Crystal record: ZrAgAl (P-62m)

This crystal was modelled from ZrPtAl (P-62m) by replacing Pt by Ag.

How was it computed?
Structure relaxed by PBEsol in our DFT code. Relaxed separately: the hybrid HSE06 (our DFT code), the machine-learned potential PET-OMAD-S and r2SCAN (our DFT code).

Computing times, on virtual CPUs of a shared AMD EPYC server
Method | k-points | One run
PBEsol (our DFT code) | 5×5×8 | 17 s on 1 CPU
r2SCAN (our DFT code) | 5×5×8 | 41 s on 1 CPU
OFR2 (VASP) | 5×5×8 | not given
HSE06 (our DFT code) | 5×5×8 | 85 s on 6 CPUs
PET-OMAD-S | n/a | under 1 s on 1 CPU
One run is the wall time to compute the 9-atom cell from scratch, at fixed geometry with those k-points, plus any analysis of its bands, orbitals and charges, which differs between methods.

HSE06 tends to make a metal's bands too wide and its moments too large, so a GGA is often nearer to measurement. The density of states is a broadened average over interpolated bands, and can be 20% or more from the value at the Fermi level itself.

What does the calculation predict?
Property | PBEsol | HSE06 | PET-OMAD-S | r2SCAN
Formation energy (eV/atom) | −0.283 | −0.259 | −0.278 | −0.269
Volume per atom (Å³) | 18.31 | 18.72 | 18.29 | 18.70
Bulk modulus (GPa) | 124 | 119 | 118 | 122
Density of states at E_F (states/eV per atom) | 0.42 | 0.24 | n/a | 0.36
Shear modulus (GPa) | 56 | 62 | 52 | 59
Debye temperature from elasticity (K) | 361 | 381 | 348 | 371
Highest phonon at Γ (cm⁻¹) | 320 | 318 | 313 | 320

It has no band gap in PBEsol, and the states at the Fermi level are mainly Zr d. It has none in HSE06 either. The force field EAM has no result, as it relaxes the crystal to another structure.

What is known of its stability?
At 0 K, PBEsol finds no imaginary vibration at the zone centre.

Where are the atoms?
data_ZrAgAl
_symmetry_space_group_name_H-M 'P-62m'
_symmetry_Int_Tables_number 189
_cell_length_a 6.762
_cell_length_b 6.762
_cell_length_c 4.162
_cell_angle_alpha 90
_cell_angle_beta 90
_cell_angle_gamma 120
loop_
_atom_site_label
_atom_site_fract_x
_atom_site_fract_y
_atom_site_fract_z
Al1 0 0.2467 0.5
Zr1 0 0.5766 0
Ag1 0 0 0
Ag2 0.3333 0.6667 0.5